Computed properties of Hf2SnPtTe8 (P3m1)

Hf2SnPtTe8 was derived from Ti2SnPtS8 (P3m1; itself made from SnS2 by substitution) by replacing Ti by Hf, then replacing S by Te.

Method
The geometry is from r2SCAN+rVV10 (our DFT code, 500 eV cutoff) under symmetry constraints. Single-point runs followed with optB86b-vdW (VASP). Values from rVV10 (our DFT code) follow a separate relaxation.

Computing times, on virtual CPUs of a shared AMD EPYC server
Method | k-points | One run
r2SCAN+rVV10 (our DFT code) | 9×9×1 | 71 s on 2 CPUs
rVV10 (our DFT code) | 9×9×1 | 65 s on 1 CPU
optB86b-vdW (VASP) | 9×9×1 | not given
r2SCAN (VASP) | 9×9×1 | not given
HSE06 (our DFT code) | 5×5×1 | 1.7 min on 2 CPUs
HSEsol (VASP) | 5×5×1 | not given
One run is the wall time to compute the 12-atom cell from scratch, at fixed geometry with those k-points, plus any analysis of its bands, orbitals and charges, which differs between methods.

The density of states is a broadened average over interpolated bands, and can be 20% or more from the value at the Fermi level itself.

Structure
The crystal is trigonal, P3m1 (No. 156), with a = 4.036 Å, c = 25.407 Å. Its sites are Te 1b (1/3, 2/3, 0.0804), 1c (2/3, 1/3, 0.2000), 1b (1/3, 2/3, 0.3066), 1c (2/3, 1/3, 0.4135), 1b (1/3, 2/3, 0.5534), 1c (2/3, 1/3, 0.6827), 1b (1/3, 2/3, 0.8179), 1c (2/3, 1/3, 0.9452); Hf 1a (0, 0, 0.0124), 1a (0, 0, 0.7503); Sn 1a (0, 0, 0.4845); Pt 1a (0, 0, 0.2532).

Properties
Property | r2SCAN+rVV10 | rVV10 | optB86b-vdW
Formation energy (eV/atom) | −0.628 | −0.479 | n/a
Volume per atom (Å³) | 29.87 | 30.89 | n/a
Bulk modulus (GPa) | n/a | 35 | n/a
Density of states within 0.4 eV of E_F (states/eV per atom) | 0.27 | 0.38 | 0.34
Shear modulus (GPa) | n/a | 16 | n/a
Highest phonon at Γ (cm⁻¹) | 197 | 170 | n/a

It has no band gap in r2SCAN+rVV10, and the states at the Fermi level are mainly Te p and Hf d.

Stability
At 0 K, r2SCAN+rVV10 finds no imaginary vibration at the zone centre.